Relaxed structures: RbGaTe2

In RbGaTe2, a fraction x of the Rb atoms was replaced by K. Every composition used one cell of 8 atoms with 2 of these sites, and the atoms and the lattice relaxed.

RbGaTe2 (I4/mcm), relaxed in LDA (GPAW):
{"group": "I4/mcm", "cell": {"a": 8.519, "c": 6.881}, "sites": [["Ga", "4b", 0, 0.5, 0.25], ["Rb", "4a", 0, 0, 0.25], ["Te", "8h", 0.1652, 0.3348, 0.5]]}

RbGaTe2 (I4/mcm), relaxed in SCAN+rVV10 (VASP):
{"group": "I4/mcm", "cell": {"a": 8.744, "c": 7.053}, "sites": [["Ga", "4b", 0, 0.5, 0.25], ["Rb", "4a", 0, 0, 0.25], ["Te", "8h", 0.1608, 0.3392, 0.5]]}

RbGaTe2 (I4/mcm), relaxed in rSCAN (GPAW):
{"group": "I4/mcm", "cell": {"a": 8.865, "c": 7.055}, "sites": [["Ga", "4b", 0, 0.5, 0.25], ["Rb", "4a", 0, 0, 0.25], ["Te", "8h", 0.1583, 0.3417, 0.5]]}

RbGaTe2 (I4/mcm), relaxed in r2SCANh (our DFT code):
{"group": "I4/mcm", "cell": {"a": 8.86, "c": 7.06}, "sites": [["Ga", "4b", 0, 0.5, 0.25], ["Rb", "4a", 0, 0, 0.25], ["Te", "8h", 0.1581, 0.3419, 0.5]]}

KRbGa2Te4 (I422), relaxed in PBEsol (our DFT code):
{"group": "I422", "cell": {"a": 8.581, "c": 6.953}, "sites": [["Ga", "4c", 0, 0.5, 0], ["K", "2b", 0, 0, 0.5], ["Rb", "2a", 0, 0, 0], ["Te", "8j", 0.1653, 0.3347, 0.25]]}

KRbGa2Te4 (I422), relaxed in r2SCAN (our DFT code):
{"group": "I422", "cell": {"a": 8.759, "c": 7.038}, "sites": [["Ga", "4c", 0, 0.5, 0], ["K", "2b", 0, 0, 0.5], ["Rb", "2a", 0, 0, 0], ["Te", "8j", 0.161, 0.339, 0.25]]}

KRbGa2Te4 (I422), relaxed in LDA (GPAW):
{"group": "I422", "cell": {"a": 8.41, "c": 6.842}, "sites": [["Ga", "4c", 0, 0.5, 0], ["K", "2b", 0, 0, 0.5], ["Rb", "2a", 0, 0, 0], ["Te", "8j", 0.168, 0.332, 0.25]]}

KRbGa2Te4 (I422), relaxed in SCAN+rVV10 (VASP):
{"group": "I422", "cell": {"a": 8.64, "c": 7.002}, "sites": [["Ga", "4c", 0, 0.5, 0], ["K", "2b", 0, 0, 0.5], ["Rb", "2a", 0, 0, 0], ["Te", "8j", 0.1634, 0.3366, 0.25]]}

KRbGa2Te4 (I422), relaxed in rSCAN (GPAW):
{"group": "I422", "cell": {"a": 8.745, "c": 7.017}, "sites": [["Ga", "4c", 0, 0.5, 0], ["K", "2b", 0, 0, 0.5], ["Rb", "2a", 0, 0, 0], ["Te", "8j", 0.161, 0.339, 0.25]]}

KRbGa2Te4 (I422), relaxed in r2SCANh (our DFT code):
{"group": "I422", "cell": {"a": 8.747, "c": 7.026}, "sites": [["Ga", "4c", 0, 0.5, 0], ["K", "2b", 0, 0, 0.5], ["Rb", "2a", 0, 0, 0], ["Te", "8j", 0.1606, 0.3394, 0.25]]}

KGaTe2 (I4/mcm), relaxed in LDA (GPAW):
{"group": "I4/mcm", "cell": {"a": 8.287, "c": 6.799}, "sites": [["Ga", "4b", 0, 0.5, 0.25], ["K", "4a", 0, 0, 0.25], ["Te", "8h", 0.1712, 0.3288, 0.5]]}

KGaTe2 (I4/mcm), relaxed in SCAN+rVV10 (VASP):
{"group": "I4/mcm", "cell": {"a": 8.51, "c": 6.967}, "sites": [["Ga", "4b", 0, 0.5, 0.25], ["K", "4a", 0, 0, 0.25], ["Te", "8h", 0.1665, 0.3335, 0.5]]}
